Relaxed structures: Ge3N4

Biaxial strain was applied to Ge3N4 in the (0001) plane. Positive strain is tensile. The atoms and the rest of the lattice relaxed, so that the only stress is the imposed one.

Ge3N4 (P63/m), relaxed in PBE (GPAW):
{"group": "P6_3/m", "cell": {"a": 8.157, "c": 3.124}, "sites": [["Ge", "6h", 0.1704, 0.4064, 0.75], ["N", "2d", "1/3", "2/3", 0.75], ["N", "6h", 0.0268, 0.3305, 0.25]]}

Ge3N4 (P63/m), -1% biaxial strain in the (0001) plane, relaxed in PBE (GPAW):
{"group": "P6_3/m", "cell": {"a": 8.075, "c": 3.139}, "sites": [["Ge", "6h", 0.1682, 0.4058, 0.75], ["N", "2d", "1/3", "2/3", 0.75], ["N", "6h", 0.0261, 0.3299, 0.25]]}

Ge3N4 (P63/m), +1% biaxial strain in the (0001) plane, relaxed in PBE (GPAW):
{"group": "P6_3/m", "cell": {"a": 8.238, "c": 3.11}, "sites": [["Ge", "6h", 0.1723, 0.4068, 0.75], ["N", "2d", "1/3", "2/3", 0.75], ["N", "6h", 0.0275, 0.331, 0.25]]}

Ge3N4 (P63/m), +2% biaxial strain in the (0001) plane, relaxed in PBE (GPAW):
{"group": "P6_3/m", "cell": {"a": 8.32, "c": 3.098}, "sites": [["Ge", "6h", 0.174, 0.4073, 0.75], ["N", "2d", "1/3", "2/3", 0.75], ["N", "6h", 0.0282, 0.3314, 0.25]]}

Ge3N4 (P63/m), +2% biaxial strain in the (0001) plane, other dimensions held, relaxed in PBE (GPAW):
{"group": "P6_3/m", "cell": {"a": 8.32, "c": 3.124}, "sites": [["Ge", "6h", 0.1742, 0.4069, 0.75], ["N", "2d", "1/3", "2/3", 0.75], ["N", "6h", 0.0292, 0.3315, 0.25]]}
